MnFeGa2F10 (C2/m)

The starting structure is that of FeAlF5 (Immm), with half of the Fe replaced by Mn and Al replaced by Ga in one ordered arrangement.

We optimised the atoms and lattice with plane-wave PBE in our DFT code, keeping the symmetry. We then ran r2SCAN (our DFT code) on the result. For comparison we relaxed it with the machine-learned potential MACE-MPA-0.

Computing times, on virtual CPUs of a shared Intel Xeon (Granite Rapids) server
Method | k-points | One run
PBE (our DFT code) | 7×7×3 | 2.5 min on 2 CPUs
r2SCAN (our DFT code) | 7×7×3 | 2.1 min on 4 CPUs
MACE-MPA-0 | n/a | under 1 s on 1 CPU
One run is the wall time to compute the 14-atom cell from scratch, at fixed geometry with those k-points, plus any analysis of its bands, orbitals and charges, which differs between methods.

The formation energy's elemental references include antiferromagnetic fcc Mn. Bulk MnFeGa2F10 was computed with parallel spins. At its relaxed geometry under PBE, one antiparallel start ends within 15 meV per magnetic atom, so the true order is left open.

Property | PBE | MACE-MPA-0 | r2SCAN
Band gap (eV) | 0.71 | n/a | 1.38
Formation energy (eV/atom) | −2.372 | n/a | n/a
Spin moment per atom (μB) | 0.64 | n/a | 0.64
Volume per atom (Å³) | 13.48 | 13.61 | n/a

In PBE the valence edge is mainly Fe d. Local-orbital LDA in the program SIESTA disagrees on the band gap, giving 0.04 eV.

At 0 K, PBE finds no imaginary vibration at the zone centre, though MACE-MPA-0 finds it unstable, with imaginary vibration in a supercell of 56 atoms (down to 56i cm⁻¹).

{"space_group": "C2/m (No. 12)", "abc_angstrom": [10.067, 3.787, 10.07], "angles": [90, 100.57, 90], "sites": [["F", "4i", 0.1023, 0, 0.5986], ["F", "4i", 0.5993, 0, 0.1031], ["F", "4i", 0.1291, 0, 0.871], ["F", "4i", 0.3761, 0, 0.6239], ["F", "4i", 0.2428, 0, 0.2505], ["Mn", "2a", 0, 0, 0], ["Fe", "2d", 0, 0.5, 0.5], ["Ga", "4i", 0.2505, 0, 0.7475]]}